Relaxed structures: MgSiN2

In MgSiN2, one Mg atom in 9 was replaced by Cu or In. All runs used one cell of 36 atoms, in which the atoms and the lattice relaxed.

Cu substituting for Mg in MgSiN2 (P3m1), 1 in 9, spin-polarized, relaxed in PBEsol (VASP):
{"group": "R3m", "cell": {"a": 9.187, "c": 15.891}, "sites": [["Cu", "3a", 0, 0, 0.4471], ["Mg", "3a", 0, 0, 0.1067], ["Mg", "3a", 0, 0, 0.7742], ["Mg", "18c", 0.0009, 0.3299, 0.4413], ["N", "3a", 0, 0, 0.2417], ["N", "3a", 0, 0, 0.5784], ["N", "3a", 0, 0, 0.9112], ["N", "9b", 0.2138, 0.1069, 0.3887], ["N", "9b", 0.2213, 0.4426, 0.7237], ["N", "9b", 0.2222, 0.4443, 0.3896], ["N", "18c", 0.0001, 0.3336, 0.5772], ["Si", "9b", 0.2204, 0.1102, 0.2848], ["Si", "9b", 0.2211, 0.1106, 0.6197], ["Si", "9b", 0.222, 0.444, 0.6201]]}

In substituting for Mg in MgSiN2 (P3m1), 1 in 9, spin-polarized, relaxed in PBEsol (VASP):
{"group": "R3m", "cell": {"a": 9.341, "c": 15.883}, "sites": [["In", "3a", 0, 0, 0.4442], ["Mg", "3a", 0, 0, 0.1062], ["Mg", "3a", 0, 0, 0.7731], ["Mg", "18c", 0.0026, 0.3337, 0.7744], ["N", "3a", 0, 0, 0.2447], ["N", "3a", 0, 0, 0.5825], ["N", "3a", 0, 0, 0.9104], ["N", "9b", 0.2187, 0.4373, 0.0548], ["N", "9b", 0.2211, 0.4423, 0.3915], ["N", "9b", 0.2218, 0.1109, 0.0563], ["N", "18c", 0.0008, 0.334, 0.9107], ["Si", "9b", 0.2203, 0.4406, 0.2876], ["Si", "9b", 0.2213, 0.1106, 0.9525], ["Si", "9b", 0.2213, 0.4426, 0.9499]]}
